Crystal record: LiLu2OsO6 (P21/c)

LiLu2OsO6 was built from LiLa2OsO6 (P21/c) by replacing La by Lu.

Structure relaxed by PBEsol in the program VASP. Also run on that structure: the hybrid HSE06 (VASP) and BEEF-vdW (VASP). Relaxed separately: the machine-learned potential SevenNet-0.

Computing times, on virtual CPUs of a shared AMD EPYC server
Method | k-points | One run
PBEsol (VASP) | 4×4×3 | 3.4 min on 16 CPUs
BEEF-vdW (VASP) | 4×4×3 | 7.8 min on 6 CPUs
HSE06 (VASP) | 3×2×2 | 47 min on 16 CPUs
SevenNet-0 | n/a | under 1 s on 1 CPU
One run is the wall time to compute the 20-atom cell from scratch, at fixed geometry with those k-points, plus any analysis of its bands, orbitals and charges, which differs between methods.

Spin-orbit coupling is left out of the properties listed below, though the crystal holds Os. BEEF-vdW is a GGA with nonlocal correlation for dispersion forces, fitted with surface chemistry in mind. BEEF-vdW typically makes a semiconductor's gap 0.9 eV too narrow. The spins were started parallel, and another order may lie lower.

data_LiLu2OsO6
_symmetry_space_group_name_H-M 'P21/c'
_symmetry_Int_Tables_number 14
_cell_length_a 5.18
_cell_length_b 5.594
_cell_length_c 9.049
_cell_angle_alpha 90
_cell_angle_beta 123.34
_cell_angle_gamma 90
loop_
_atom_site_label
_atom_site_fract_x
_atom_site_fract_y
_atom_site_fract_z
Li1 0 0 0
O1 0.868 0.3151 0.0584
O2 0.2531 0.2973 0.4281
O3 0.6102 0.4475 0.2433
Lu1 0.2171 0.5797 0.245
Os1 0.5 0 0.5

Li has 6 O at 2.06 to 2.10 Å; Lu has 7 O at 2.17 to 2.60 Å; Os has 6 O at 1.97 to 1.98 Å.

At 0 K, SevenNet-0 finds no imaginary vibration in a supercell of 80 atoms.

Property | Method and value
Band gap (eV) | PBEsol gives 0.00, HSE06 gives 1.97, BEEF-vdW gives 0.29
Formation energy (eV/atom) | PBEsol gives −2.494, SevenNet-0 gives −2.525
Spin moment per atom (μB) | PBEsol gives 0.30, HSE06 gives 0.30, BEEF-vdW gives 0.30
Volume per atom (Å³) | PBEsol gives 10.95, SevenNet-0 gives 11.32
Bulk modulus (GPa) | SevenNet-0 gives 94

It has no band gap in PBEsol.